Crystal record: FePdNi (Amm2)

FePdNi was derived from FePtNi (Amm2) by replacing Pt by Pd.

How was it computed?
We optimised the atoms and lattice with plane-wave PBEsol in VASP, keeping the symmetry. We then ran r2SCAN (VASP) and TM (VASP) on the result. For comparison we relaxed it with the machine-learned potential SevenNet-l3i5.

Computing times, on virtual CPUs of a shared Intel Xeon server
Method | k-points | One run
PBEsol (VASP) | 10×11×11 | not given
r2SCAN (VASP) | 10×11×11 | not given
TM (VASP) | 10×11×11 | not given
SevenNet-l3i5 | n/a | 1 s on 1 CPU
PBEsol+DMFT (w2dynamics) | 10×10×10 | 22 min on 16 CPUs
One run is the wall time to compute the 6-atom cell from scratch, at fixed geometry with those k-points, plus any analysis of its bands, orbitals and charges, which differs between methods. DMFT's k-points and times are for primitive cells, which can have fewer atoms, and one run covers its bands and all the iterations of its loop.

TM is Tao and Mo's meta-GGA, which comes from an expansion of the density matrix. The density of states is a broadened average over interpolated bands, and can be 20% or more from the value at the Fermi level itself. Bulk FePdNi was computed with parallel spins. At its relaxed geometry under PBEsol, one antiparallel start ends about 45 meV per magnetic atom higher, and no other order was tried.

Where are the atoms?
The crystal is orthorhombic (Amm2). Its primitive cell in POSCAR format:
FePdNi
1.0
3.7052 0 0
0 1.8069 5.4834
0 -1.8069 5.4834
Fe Ni Pd
2 2 2
Direct
0 0.9998 0.9998
0.5 0.8308 0.8308
0 0.6557 0.6557
0.5 0.4934 0.4934
0 0.3339 0.3339
0.5 0.1589 0.1589

What does the calculation predict?
Formation energy (eV/atom): PBEsol gives −0.028, SevenNet-l3i5 gives −0.072
Spin moment per atom (μB): PBEsol gives 1.27, r2SCAN gives 1.37, TM gives 1.31
Volume per atom (Å³): PBEsol gives 12.24, SevenNet-l3i5 gives 12.63
Bulk modulus (GPa): SevenNet-l3i5 gives 171
Density of states at E_F (states/eV per atom): PBEsol gives 0.81, r2SCAN gives 0.68, TM gives 0.73

It has no band gap in PBEsol, and the states at the Fermi level are mainly Fe d and Ni d. The force field EAM has no result, as it relaxes the parent to another structure. Dynamical mean-field theory (PBEsol+DMFT in w2dynamics; U = 6.6 eV and J = 0.82 eV on Fe d; U = 8.5 eV and J = 0.93 eV on Ni d; U = 5.1 eV and J = 0.7 eV on Pd d) describes the paramagnet at 600 K. Such results depend on U and J. The paramagnet is a bad metal, in which d electrons of Fe scatter too strongly to form quasiparticles, so it has no mass enhancement. It has unscreened d moments of up to 2.7 μB.

What is known of its stability?
At 0 K, SevenNet-l3i5 finds a vibration that is very soft or unstable.